InGaSc6N8 (Fmm2)

This crystal was built from GaAl3N4 (Pmm2; itself made from AlN by substitution) by replacing Al by Sc, then replacing 50% of the Ga by In in an ordered pattern.

Method
PBE: plane-wave DFT (VASP), gave the structure
PET-MAD-S 1.6: machine-learned potential, relaxed for itself

Computing times, on virtual CPUs of a shared server
Method | k-points | One run
PBE (VASP) | 5×5×5 | 5.4 min on 2 CPUs
PET-MAD-S 1.6 | n/a | under 1 s on 1 CPU
One run is the wall time to compute the 16-atom cell from scratch, at fixed geometry with those k-points, plus any analysis of its bands, orbitals and charges, which differs between methods.

Properties
Band gap (eV): PBE gives 1.27
Formation energy (eV/atom): PBE gives −1.328, PET-MAD-S 1.6 gives −1.616
Volume per atom (Å³): PBE gives 13.50, PET-MAD-S 1.6 gives 13.22
Bulk modulus (GPa): PET-MAD-S 1.6 gives 158
Harmonic-mean hole mass (m_e): PBE gives 0.40

In PBE the gap is nearly direct in this ordered cell; the valence edge is mainly N p; the conduction edge is mainly Sc d.

Stability
At 0 K, PET-MAD-S 1.6 finds no imaginary vibration in a supercell of 64 atoms.

Structure
The crystal is orthorhombic (Fmm2). Its primitive cell in extended XYZ format, in Å:
16
Lattice="-3.6929 4.5557 0 -3.6929 -4.5557 0 3.6929 0 6.4204" pbc="T T T"
N -1.723 -2.278 5.352
N -1.969 2.278 5.352
N -5.539 0 1.072
N -1.846 0 1.072
N -3.693 -2.278 2.073
N -3.693 2.278 2.211
N 0 -0.025 4.28
N -3.693 0.025 4.28
Sc 1.846 0 5.331
Sc -1.846 0 5.331
Sc -1.863 -2.278 1.069
Sc -1.83 2.278 1.069
Sc 0 -0.022 2.165
Sc -3.693 0.022 2.165
In 0 2.278 4.27
Ga 0 -2.278 4.269

Sc has 5 N at 2.09 to 2.30 Å; In has 5 N at 2.20 to 2.30 Å; Ga has 5 N at 2.04 to 2.25 Å.